Relaxed structures: Ca2ZnN2

One point defect at a time was put into Ca2ZnN2: N vacancy; Zn-on-Ca antisite; H interstitial. The perfect cell has 25 atoms. Its lattice was held, and the atoms relaxed.

A neutral N vacancy in Ca2ZnN2 (I4/mmm), 25-atom cell, relaxed in PBEsol (VASP):
{"group": "I4", "cell": {"a": 7.938, "c": 12.462}, "sites": [["Ca", "2a", 0, 0, 0.2618], ["Ca", "2a", 0, 0, 0.9501], ["Ca", "8c", 0.1021, 0.7015, 0.4388], ["Ca", "8c", 0.1055, 0.6861, 0.7621], ["N", "2a", 0, 0, 0.4506], ["N", "8c", 0.0985, 0.7029, 0.951], ["N", "8c", 0.1058, 0.6979, 0.2466], ["Zn", "2a", 0, 0, 0.6017], ["Zn", "8c", 0.1059, 0.6968, 0.0987]]}

A neutral Zn-on-Ca antisite in Ca2ZnN2 (I4/mmm), 25-atom cell, relaxed in PBEsol (VASP):
{"group": "I4", "cell": {"a": 7.938, "c": 12.462}, "sites": [["Ca", "2a", 0, 0, 0.2644], ["Ca", "8c", 0.0979, 0.7023, 0.7647], ["Ca", "8c", 0.1048, 0.6981, 0.4371], ["N", "2a", 0, 0, 0.4579], ["N", "2a", 0, 0, 0.7512], ["N", "8c", 0.0961, 0.709, 0.9528], ["N", "8c", 0.1001, 0.7012, 0.2463], ["Zn", "2a", 0, 0, 0.6042], ["Zn", "2a", 0, 0, 0.9203], ["Zn", "8c", 0.0967, 0.7093, 0.0996]]}

A neutral H interstitial in Ca2ZnN2 (I4/mmm), 25-atom cell, relaxed in PBEsol (VASP):
26
Lattice="3.5498 7.0996 0 7.0996 -3.5498 0 -5.3247 -1.7749 -6.231" pbc="T T T"
Zn 1.749 -5.268 -6.227
N -1.752 -1.707 -4.405
N 1.838 -1.68 -4.404
N -1.679 1.814 -4.407
N 5.242 1.842 -4.394
N 1.757 1.854 -4.402
Ca 3.585 -3.508 -4.215
Ca 3.681 -0.117 -4.196
Ca 0.02 0.058 -4.188
H 2.775 1.835 -4.19
Ca 0.022 3.657 -4.193
Ca 3.662 3.793 -4.198
Ca 1.812 -1.678 -1.999
Ca 5.386 -1.719 -2.004
Ca 5.311 1.838 -2.037
Ca 1.802 5.384 -2.015
Ca 1.787 1.846 -1.947
N 3.568 3.622 -1.853
N 7.123 3.62 -1.853
N 0.032 0.07 -1.83
N 3.575 0.064 -1.849
N 7.127 0.069 -1.844
Zn 3.583 0.065 -0.012
Zn 7.133 0.102 -0.013
Zn 3.628 3.605 -0.017
Zn 7.101 3.614 -0.047
